Tetragonal LaMn2Ga2 from first principles

This crystal was modelled from YAg2Si2 (I4/mmm) by replacing Si by Ga, then replacing Y by La, then replacing Ag by Mn.

The geometry is from r2SCAN (our DFT code, 500 eV cutoff) under symmetry constraints. Values from the hybrid HSE06 (our DFT code), PBEsol (our DFT code) and the machine-learned potential PET-OMat-S follow a separate relaxation.

Computing times, on virtual CPUs of a shared AMD EPYC server
Method | k-points | One run
r2SCAN (our DFT code) | 9×9×9 | 74 s on 1 CPU
PBEsol (our DFT code) | 9×9×9 | 45 s on 1 CPU
r2SCAN+SOC (VASP) | 9×9×9 | not given
revTPSS (VASP) | 9×9×9 | not given
HSE06 (our DFT code) | 7×7×7 | 40 s on 8 CPUs
PET-OMat-S | n/a | under 1 s on 1 CPU
PBEsol+DMFT (w2dynamics) | 10×10×10 | not given
One run is the wall time to compute the 5-atom cell from scratch, at fixed geometry with those k-points, plus any analysis of its bands, orbitals and charges, which differs between methods. DMFT's k-points and times are for primitive cells, which can have fewer atoms, and one run covers its bands and all the iterations of its loop.

r2SCAN tends to overstate a metal's moments. The formation energy's elemental references include antiferromagnetic fcc Mn. HSE06 tends to make a metal's bands too wide and its moments too large, so a GGA is often nearer to measurement. The density of states is a broadened average over interpolated bands, and can be 20% or more from the value at the Fermi level itself. Bulk LaMn2Ga2 was computed with parallel spins. At its relaxed geometry under PBEsol, the lower of two antiparallel starts ends about 95 meV per magnetic atom lower, so the moment, gap and stability given are not the ground state's. That test may not hold for r2SCAN, which finds much larger moments.

Property | r2SCAN | HSE06 | PBEsol | PET-OMat-S
Formation energy (eV/atom) | −0.438 | −0.438 | −0.187 | −0.235
Spin moment per atom (μB) | 1.48 | 1.73 | 0.96 | n/a
Volume per atom (Å³) | 20.59 | 21.64 | 18.21 | 19.60
Bulk modulus (GPa) | n/a | 66 | 85 | 46
Density of states at E_F (states/eV per atom) | 0.59 | 0.52 | 1.03 | n/a
Shear modulus (GPa) | n/a | 44 | 32 | 28

It has no band gap in r2SCAN, and the states at the Fermi level are mainly Ga p, Mn d and La d. It has none in HSE06 either. Dynamical mean-field theory (PBEsol+DMFT in w2dynamics; U = 6 eV and J = 0.76 eV on Mn d; no 4f states) describes the paramagnet at 600 K. Such results depend on U and J. The paramagnet is a bad metal, in which d electrons of Mn scatter too strongly to form quasiparticles, so it has no mass enhancement. It has unscreened d moments of up to 3.6 μB.

At 0 K, r2SCAN finds no imaginary vibration at the zone centre.

The crystal is tetragonal (I4/mmm). Its primitive cell in POSCAR format:
LaMn2Ga2
1.0
0 -4.3147 0
-4.3147 0 0
2.1574 -2.1574 -5.5307
Ga La Mn
2 1 2
Direct
0.3808 0.6192 0.2384
0.6192 0.3808 0.7616
0 0 0
0.75 0.75 0.5
0.25 0.25 0.5